Relaxed structures: ZnSiO3

In ZnSiO3, every Si atom was replaced by Ge or Sn. Each began in the structure of ZnSiO3, and the atoms and the lattice relaxed within its symmetry.

ZnSiO3 (R3m), unstable to distortion according to a learned potential, relaxed in r2SCAN+D3(BJ) (VASP):
{"group": "R3m", "cell": {"a": 2.89, "c": 21.175}, "sites": [["O", "3a", 0, 0, 0.1786], ["O", "3a", 0, 0, 0.4333], ["O", "3a", 0, 0, 0.9541], ["Si", "3a", 0, 0, 0.8101], ["Zn", "3a", 0, 0, 0.321]]}

ZnSiO3 (R3m), unstable to distortion according to a learned potential, relaxed in rev-vdW-DF2 (VASP):
{"group": "R3m", "cell": {"a": 2.927, "c": 21.492}, "sites": [["O", "3a", 0, 0, 0.0449], ["O", "3a", 0, 0, 0.5667], ["O", "3a", 0, 0, 0.8216], ["Si", "3a", 0, 0, 0.1904], ["Zn", "3a", 0, 0, 0.6794]]}

ZnGeO3 (R3m), unstable to distortion according to a learned potential, relaxed in r2SCAN+D3(BJ) (VASP):
{"group": "R3m", "cell": {"a": 3.073, "c": 20.886}, "sites": [["Ge", "3a", 0, 0, 0.8076], ["O", "3a", 0, 0, 0.1809], ["O", "3a", 0, 0, 0.4291], ["O", "3a", 0, 0, 0.9648], ["Zn", "3a", 0, 0, 0.3147]]}

ZnGeO3 (R3m), unstable to distortion according to a learned potential, relaxed in rev-vdW-DF2 (VASP):
{"group": "R3m", "cell": {"a": 3.108, "c": 21.309}, "sites": [["Ge", "3a", 0, 0, 0.8069], ["O", "3a", 0, 0, 0.1806], ["O", "3a", 0, 0, 0.4289], ["O", "3a", 0, 0, 0.9665], ["Zn", "3a", 0, 0, 0.3141]]}

ZnSnO3 (R3m), relaxed in r2SCAN+D3(BJ) (VASP):
{"group": "R3m", "cell": {"a": 3.384, "c": 17.717}, "sites": [["O", "3a", 0, 0, 0.1875], ["O", "3a", 0, 0, 0.4262], ["O", "3a", 0, 0, 0.952], ["Sn", "3a", 0, 0, 0.8208], ["Zn", "3a", 0, 0, 0.3105]]}

ZnGeO3 (R3m), held on the lattice of ZnSiO3, relaxed in r2SCAN+D3(BJ) (VASP):
{"group": "R3m", "cell": {"a": 2.89, "c": 21.178}, "sites": [["Ge", "3a", 0, 0, 0.8095], ["O", "3a", 0, 0, 0.1833], ["O", "3a", 0, 0, 0.4277], ["O", "3a", 0, 0, 0.9548], ["Zn", "3a", 0, 0, 0.3216]]}

ZnGeO3 (R3m), held on the lattice of ZnSiO3, relaxed in rev-vdW-DF2 (VASP):
{"group": "R3m", "cell": {"a": 2.926, "c": 21.508}, "sites": [["Ge", "3a", 0, 0, 0.8089], ["O", "3a", 0, 0, 0.1831], ["O", "3a", 0, 0, 0.4272], ["O", "3a", 0, 0, 0.9562], ["Zn", "3a", 0, 0, 0.3216]]}
